Relaxed structures: C12H8O4S4

Biaxial strain was applied to C12H8O4S4 in the (001) plane. Positive strain is tensile. The atoms and the rest of the lattice relaxed, so that the only stress is the imposed one.

C12H8O4S4 (C2221), relaxed in r2SCAN+D3(BJ):
{"group": "C222_1", "cell": {"a": 3.937, "b": 29.761, "c": 10.254}, "sites": [["C", "4b", 0, 0.3035, 0.25], ["C", "4b", 0, 0.349, 0.25], ["C", "8c", 0.01, 0.4911, 0.8236], ["C", "8c", 0.0798, 0.1387, 0.1889], ["C", "8c", 0.0813, 0.2196, 0.1897], ["C", "8c", 0.0879, 0.4324, 0.194], ["C", "8c", 0.1583, 0.1792, 0.1288], ["H", "8c", 0.1545, 0.4622, 0.857], ["H", "8c", 0.217, 0.396, 0.5543], ["H", "8c", 0.2175, 0.3209, 0.5349], ["H", "8c", 0.243, 0.491, 0.6332], ["O", "8c", 0.152, 0.0984, 0.1331], ["O", "8c", 0.1886, 0.4696, 0.1287], ["S", "8c", 0.1819, 0.2721, 0.1234], ["S", "8c", 0.1887, 0.3805, 0.1235]]}

C12H8O4S4 (C2221), relaxed in rVV10:
{"group": "C222_1", "cell": {"a": 3.934, "b": 29.94, "c": 10.25}, "sites": [["C", "4b", 0, 0.3035, 0.25], ["C", "4b", 0, 0.349, 0.25], ["C", "8c", 0.0102, 0.4903, 0.8241], ["C", "8c", 0.0795, 0.1384, 0.1884], ["C", "8c", 0.0815, 0.2194, 0.1893], ["C", "8c", 0.0887, 0.4327, 0.1937], ["C", "8c", 0.1582, 0.179, 0.1279], ["H", "8c", 0.1575, 0.4616, 0.8581], ["H", "8c", 0.2135, 0.3964, 0.552], ["H", "8c", 0.2174, 0.3211, 0.5332], ["H", "8c", 0.2442, 0.4902, 0.632], ["O", "8c", 0.1505, 0.0979, 0.1312], ["O", "8c", 0.191, 0.4701, 0.1275], ["S", "8c", 0.1834, 0.272, 0.1218], ["S", "8c", 0.1904, 0.3806, 0.122]]}

C12H8O4S4 (C2221), relaxed in r2SCAN+D3(BJ)-ATM:
{"group": "C222_1", "cell": {"a": 3.958, "b": 29.807, "c": 10.304}, "sites": [["C", "4b", 0, 0.3035, 0.25], ["C", "4b", 0, 0.349, 0.25], ["C", "8c", 0.0087, 0.4914, 0.8233], ["C", "8c", 0.0796, 0.139, 0.1892], ["C", "8c", 0.081, 0.2198, 0.19], ["C", "8c", 0.0871, 0.4323, 0.1942], ["C", "8c", 0.1581, 0.1794, 0.1295], ["H", "8c", 0.1516, 0.4625, 0.8569], ["H", "8c", 0.2178, 0.3207, 0.5361], ["H", "8c", 0.2186, 0.3957, 0.5551], ["H", "8c", 0.2437, 0.4913, 0.6344], ["O", "8c", 0.1517, 0.0987, 0.1338], ["O", "8c", 0.1862, 0.4694, 0.129], ["S", "8c", 0.1809, 0.2722, 0.124], ["S", "8c", 0.1871, 0.3804, 0.1239]]}

C12H8O4S4 (C2221), -2.4% biaxial strain in the (001) plane, relaxed in r2SCAN+D3(BJ):
{"group": "C222_1", "cell": {"a": 3.842, "b": 29.053, "c": 10.397}, "sites": [["C", "4b", 0, 0.3038, 0.25], ["C", "4b", 0, 0.3502, 0.25], ["C", "8c", 0.0094, 0.4873, 0.8227], ["C", "8c", 0.0732, 0.1363, 0.1883], ["C", "8c", 0.0777, 0.2188, 0.1895], ["C", "8c", 0.0895, 0.4349, 0.1946], ["C", "8c", 0.149, 0.1775, 0.128], ["H", "8c", 0.1566, 0.4577, 0.8558], ["H", "8c", 0.2342, 0.3226, 0.5335], ["H", "8c", 0.2353, 0.3991, 0.5517], ["H", "8c", 0.2497, 0.4876, 0.6352], ["O", "8c", 0.1367, 0.0951, 0.1309], ["O", "8c", 0.1927, 0.4727, 0.1297], ["S", "8c", 0.178, 0.2722, 0.1231], ["S", "8c", 0.1871, 0.3819, 0.1238]]}

C12H8O4S4 (C2221), -2.4% biaxial strain in the (001) plane, relaxed in rVV10:
{"group": "C222_1", "cell": {"a": 3.84, "b": 29.221, "c": 10.413}, "sites": [["C", "4b", 0, 0.3039, 0.25], ["C", "4b", 0, 0.3502, 0.25], ["C", "8c", 0.0093, 0.4866, 0.823], ["C", "8c", 0.0718, 0.136, 0.1877], ["C", "8c", 0.0774, 0.2186, 0.1891], ["C", "8c", 0.0898, 0.4351, 0.1943], ["C", "8c", 0.1474, 0.1774, 0.1271], ["H", "8c", 0.1589, 0.4572, 0.8567], ["H", "8c", 0.2341, 0.3994, 0.5494], ["H", "8c", 0.2371, 0.3227, 0.5318], ["H", "8c", 0.2487, 0.013, 0.1343], ["O", "8c", 0.1327, 0.0947, 0.1287], ["O", "8c", 0.1949, 0.473, 0.1287], ["S", "8c", 0.1781, 0.2722, 0.1216], ["S", "8c", 0.187, 0.382, 0.1222]]}

C12H8O4S4 (C2221), -2.4% biaxial strain in the (001) plane, relaxed in r2SCAN+D3(BJ)-ATM:
{"group": "C222_1", "cell": {"a": 3.861, "b": 29.094, "c": 10.447}, "sites": [["C", "4b", 0, 0.3039, 0.25], ["C", "4b", 0, 0.3502, 0.25], ["C", "8c", 0.0085, 0.4875, 0.8223], ["C", "8c", 0.0731, 0.1365, 0.1886], ["C", "8c", 0.0773, 0.2189, 0.1898], ["C", "8c", 0.0886, 0.4348, 0.1948], ["C", "8c", 0.1485, 0.1777, 0.1286], ["H", "8c", 0.1546, 0.4579, 0.8555], ["H", "8c", 0.235, 0.3225, 0.5346], ["H", "8c", 0.2372, 0.3989, 0.5526], ["H", "8c", 0.2498, 0.4877, 0.6361], ["O", "8c", 0.1368, 0.0954, 0.1316], ["O", "8c", 0.1906, 0.4726, 0.1301], ["S", "8c", 0.1766, 0.2723, 0.1236], ["S", "8c", 0.1855, 0.3819, 0.1242]]}

C12H8O4S4 (C2221), -1.2% biaxial strain in the (001) plane, relaxed in r2SCAN+D3(BJ):
{"group": "C222_1", "cell": {"a": 3.889, "b": 29.41, "c": 10.322}, "sites": [["C", "4b", 0, 0.3036, 0.25], ["C", "4b", 0, 0.3496, 0.25], ["C", "8c", 0.0096, 0.4891, 0.8231], ["C", "8c", 0.0768, 0.1374, 0.1886], ["C", "8c", 0.0796, 0.2191, 0.1896], ["C", "8c", 0.0886, 0.4337, 0.1943], ["C", "8c", 0.1541, 0.1783, 0.1284], ["H", "8c", 0.1559, 0.4599, 0.8564], ["H", "8c", 0.2251, 0.3218, 0.5341], ["H", "8c", 0.2253, 0.3977, 0.553], ["H", "8c", 0.2465, 0.4891, 0.6342], ["O", "8c", 0.1453, 0.0967, 0.1321], ["O", "8c", 0.1902, 0.4712, 0.1291], ["S", "8c", 0.18, 0.2721, 0.1232], ["S", "8c", 0.188, 0.3812, 0.1236]]}

C12H8O4S4 (C2221), -1.2% biaxial strain in the (001) plane, relaxed in rVV10:
{"group": "C222_1", "cell": {"a": 3.887, "b": 29.58, "c": 10.327}, "sites": [["C", "4b", 0, 0.3038, 0.25], ["C", "4b", 0, 0.3497, 0.25], ["C", "8c", 0.0102, 0.4882, 0.8236], ["C", "8c", 0.0761, 0.1373, 0.1881], ["C", "8c", 0.0796, 0.219, 0.1892], ["C", "8c", 0.0894, 0.4341, 0.194], ["C", "8c", 0.1532, 0.1782, 0.1275], ["H", "8c", 0.1594, 0.4592, 0.8572], ["H", "8c", 0.2231, 0.3979, 0.5507], ["H", "8c", 0.2263, 0.3219, 0.5324], ["H", "8c", 0.247, 0.4883, 0.6328], ["O", "8c", 0.1428, 0.0963, 0.1301], ["O", "8c", 0.1931, 0.4717, 0.1282], ["S", "8c", 0.181, 0.2721, 0.1217], ["S", "8c", 0.1891, 0.3815, 0.1221]]}

C12H8O4S4 (C2221), -1.2% biaxial strain in the (001) plane, relaxed in r2SCAN+D3(BJ)-ATM:
{"group": "C222_1", "cell": {"a": 3.909, "b": 29.452, "c": 10.377}, "sites": [["C", "4b", 0, 0.3037, 0.25], ["C", "4b", 0, 0.3496, 0.25], ["C", "8c", 0.0082, 0.4893, 0.8228], ["C", "8c", 0.0763, 0.1377, 0.1889], ["C", "8c", 0.0789, 0.2193, 0.1899], ["C", "8c", 0.0874, 0.4336, 0.1944], ["C", "8c", 0.153, 0.1785, 0.129], ["H", "8c", 0.1527, 0.4601, 0.8563], ["H", "8c", 0.227, 0.3216, 0.5352], ["H", "8c", 0.2283, 0.3974, 0.5537], ["H", "8c", 0.2476, 0.4894, 0.6355], ["O", "8c", 0.1443, 0.097, 0.1327], ["O", "8c", 0.1874, 0.4711, 0.1294], ["S", "8c", 0.1784, 0.2722, 0.1238], ["S", "8c", 0.1858, 0.3812, 0.124]]}

C12H8O4S4 (C2221), +1.2% biaxial strain in the (001) plane, relaxed in r2SCAN+D3(BJ):
{"group": "C222_1", "cell": {"a": 3.984, "b": 30.125, "c": 10.205}, "sites": [["C", "4b", 0, 0.3032, 0.25], ["C", "4b", 0, 0.3482, 0.25], ["C", "8c", 0.0083, 0.4936, 0.8239], ["C", "8c", 0.082, 0.1401, 0.1892], ["C", "8c", 0.0826, 0.2201, 0.1899], ["C", "8c", 0.087, 0.4308, 0.1938], ["C", "8c", 0.1617, 0.1801, 0.1293], ["H", "8c", 0.1493, 0.465, 0.8582], ["H", "8c", 0.2106, 0.3943, 0.5555], ["H", "8c", 0.2114, 0.32, 0.5357], ["H", "8c", 0.2429, 0.4936, 0.6335], ["O", "8c", 0.1567, 0.1002, 0.1339], ["O", "8c", 0.1853, 0.4676, 0.128], ["S", "8c", 0.1834, 0.272, 0.1237], ["S", "8c", 0.1888, 0.3794, 0.1234]]}

C12H8O4S4 (C2221), +1.2% biaxial strain in the (001) plane, relaxed in rVV10:
{"group": "C222_1", "cell": {"a": 3.982, "b": 30.299, "c": 10.18}, "sites": [["C", "4b", 0, 0.3033, 0.25], ["C", "4b", 0, 0.3483, 0.25], ["C", "8c", 0.0091, 0.4926, 0.8246], ["C", "8c", 0.0821, 0.1397, 0.1886], ["C", "8c", 0.0831, 0.2198, 0.1895], ["C", "8c", 0.0881, 0.4312, 0.1934], ["C", "8c", 0.1621, 0.1798, 0.1282], ["H", "8c", 0.153, 0.4641, 0.8594], ["H", "8c", 0.2059, 0.3948, 0.5532], ["H", "8c", 0.2104, 0.3202, 0.5338], ["H", "8c", 0.2432, 0.4926, 0.6318], ["O", "8c", 0.1564, 0.0996, 0.132], ["O", "8c", 0.1885, 0.4682, 0.1268], ["S", "8c", 0.1854, 0.2719, 0.122], ["S", "8c", 0.1914, 0.3797, 0.1218]]}

C12H8O4S4 (C2221), +1.2% biaxial strain in the (001) plane, relaxed in r2SCAN+D3(BJ)-ATM:
{"group": "C222_1", "cell": {"a": 4.004, "b": 30.167, "c": 10.258}, "sites": [["C", "4b", 0, 0.3032, 0.25], ["C", "4b", 0, 0.3482, 0.25], ["C", "8c", 0.0069, 0.4938, 0.8236], ["C", "8c", 0.0814, 0.1404, 0.1895], ["C", "8c", 0.082, 0.2203, 0.1902], ["C", "8c", 0.0859, 0.4307, 0.1939], ["C", "8c", 0.1607, 0.1803, 0.1299], ["H", "8c", 0.146, 0.4652, 0.8582], ["H", "8c", 0.2131, 0.3198, 0.5367], ["H", "8c", 0.2134, 0.394, 0.5562], ["H", "8c", 0.244, 0.4939, 0.6349], ["O", "8c", 0.1557, 0.1005, 0.1344], ["O", "8c", 0.1826, 0.4675, 0.1282], ["S", "8c", 0.1819, 0.2721, 0.1242], ["S", "8c", 0.1866, 0.3794, 0.1237]]}

C12H8O4S4 (C2221), +2.4% biaxial strain in the (001) plane, relaxed in r2SCAN+D3(BJ):
{"group": "C222_1", "cell": {"a": 4.031, "b": 30.482, "c": 10.153}, "sites": [["C", "4b", 0, 0.3027, 0.25], ["C", "4b", 0, 0.3472, 0.25], ["C", "8c", 0.0064, 0.4963, 0.8243], ["C", "8c", 0.0832, 0.1413, 0.1893], ["C", "8c", 0.0834, 0.2204, 0.19], ["C", "8c", 0.086, 0.4289, 0.1935], ["C", "8c", 0.1636, 0.1809, 0.1295], ["H", "8c", 0.143, 0.4679, 0.8598], ["H", "8c", 0.2064, 0.3927, 0.5563], ["H", "8c", 0.2082, 0.3192, 0.5361], ["H", "8c", 0.2433, 0.4966, 0.634], ["O", "8c", 0.1592, 0.1019, 0.1342], ["O", "8c", 0.182, 0.4654, 0.1272], ["S", "8c", 0.1844, 0.2718, 0.1237], ["S", "8c", 0.1887, 0.3781, 0.1232]]}

C12H8O4S4 (C2221), +2.4% biaxial strain in the (001) plane, relaxed in rVV10:
{"group": "C222_1", "cell": {"a": 4.029, "b": 30.658, "c": 10.121}, "sites": [["C", "4b", 0, 0.3028, 0.25], ["C", "4b", 0, 0.3473, 0.25], ["C", "8c", 0.0071, 0.4953, 0.825], ["C", "8c", 0.0838, 0.141, 0.1888], ["C", "8c", 0.0842, 0.2202, 0.1895], ["C", "8c", 0.0871, 0.4294, 0.1931], ["C", "8c", 0.1647, 0.1807, 0.1285], ["H", "8c", 0.1465, 0.467, 0.8611], ["H", "8c", 0.2005, 0.3932, 0.5542], ["H", "8c", 0.2058, 0.3194, 0.5342], ["H", "8c", 0.2437, 0.4956, 0.6322], ["O", "8c", 0.1598, 0.1013, 0.1326], ["O", "8c", 0.1851, 0.4661, 0.1259], ["S", "8c", 0.1868, 0.2717, 0.1221], ["S", "8c", 0.1915, 0.3785, 0.1216]]}

C12H8O4S4 (C2221), +2.4% biaxial strain in the (001) plane, relaxed in r2SCAN+D3(BJ)-ATM:
{"group": "C222_1", "cell": {"a": 4.051, "b": 30.525, "c": 10.208}, "sites": [["C", "4b", 0, 0.3027, 0.25], ["C", "4b", 0, 0.3471, 0.25], ["C", "8c", 0.0047, 0.4967, 0.824], ["C", "8c", 0.0824, 0.1416, 0.1896], ["C", "8c", 0.0826, 0.2206, 0.1902], ["C", "8c", 0.0847, 0.4288, 0.1936], ["C", "8c", 0.1622, 0.1811, 0.13], ["H", "8c", 0.1392, 0.4683, 0.8598], ["H", "8c", 0.2098, 0.3924, 0.5569], ["H", "8c", 0.2107, 0.319, 0.5369], ["H", "8c", 0.2448, 0.497, 0.6356], ["O", "8c", 0.1576, 0.1022, 0.1346], ["O", "8c", 0.1789, 0.4652, 0.1273], ["S", "8c", 0.1827, 0.2719, 0.1242], ["S", "8c", 0.1862, 0.378, 0.1235]]}

C12H8O4S4 (C2221), +2.4% biaxial strain in the (001) plane, other dimensions held, relaxed in r2SCAN+D3(BJ):
{"group": "C222_1", "cell": {"a": 4.031, "b": 30.482, "c": 10.264}, "sites": [["C", "4b", 0, 0.3028, 0.25], ["C", "4b", 0, 0.3473, 0.25], ["C", "8c", 0.004, 0.4962, 0.8236], ["C", "8c", 0.0818, 0.1415, 0.1897], ["C", "8c", 0.082, 0.2206, 0.1903], ["C", "8c", 0.0842, 0.429, 0.1937], ["C", "8c", 0.161, 0.1811, 0.1303], ["H", "8c", 0.1393, 0.4678, 0.8593], ["H", "8c", 0.2126, 0.3925, 0.5569], ["H", "8c", 0.2128, 0.319, 0.5373], ["H", "8c", 0.247, 0.4965, 0.6365], ["O", "8c", 0.1565, 0.1021, 0.1348], ["O", "8c", 0.1782, 0.4655, 0.1276], ["S", "8c", 0.1814, 0.272, 0.1244], ["S", "8c", 0.1847, 0.3782, 0.1236]]}

C12H8O4S4 (C2221), +2.4% biaxial strain in the (001) plane, other dimensions held, relaxed in rVV10:
{"group": "C222_1", "cell": {"a": 4.029, "b": 30.658, "c": 10.25}, "sites": [["C", "4b", 0, 0.3029, 0.25], ["C", "4b", 0, 0.3474, 0.25], ["C", "8c", 0.0046, 0.4953, 0.8241], ["C", "8c", 0.0822, 0.1411, 0.1892], ["C", "8c", 0.0825, 0.2203, 0.1899], ["C", "8c", 0.0851, 0.4294, 0.1934], ["C", "8c", 0.1616, 0.1808, 0.1294], ["H", "8c", 0.1425, 0.467, 0.8605], ["H", "8c", 0.2072, 0.393, 0.5549], ["H", "8c", 0.2112, 0.3193, 0.5357], ["H", "8c", 0.2476, 0.4956, 0.6349], ["O", "8c", 0.1568, 0.1014, 0.1332], ["O", "8c", 0.1811, 0.4661, 0.1265], ["S", "8c", 0.1832, 0.2718, 0.1228], ["S", "8c", 0.187, 0.3785, 0.1221]]}

C12H8O4S4 (C2221), +2.4% biaxial strain in the (001) plane, other dimensions held, relaxed in r2SCAN+D3(BJ)-ATM:
{"group": "C222_1", "cell": {"a": 4.051, "b": 30.525, "c": 10.312}, "sites": [["C", "4b", 0, 0.3029, 0.25], ["C", "4b", 0, 0.3473, 0.25], ["C", "8c", 0.0033, 0.4965, 0.8232], ["C", "8c", 0.0816, 0.1418, 0.19], ["C", "8c", 0.0816, 0.2208, 0.1906], ["C", "8c", 0.0836, 0.4289, 0.1939], ["C", "8c", 0.1605, 0.1813, 0.1309], ["H", "8c", 0.1371, 0.4681, 0.8591], ["H", "8c", 0.2135, 0.3188, 0.5384], ["H", "8c", 0.2142, 0.3922, 0.5577], ["H", "8c", 0.2469, 0.4969, 0.6374], ["O", "8c", 0.1561, 0.1024, 0.1354], ["O", "8c", 0.1765, 0.4653, 0.128], ["S", "8c", 0.1802, 0.2721, 0.1249], ["S", "8c", 0.1833, 0.3782, 0.1241]]}
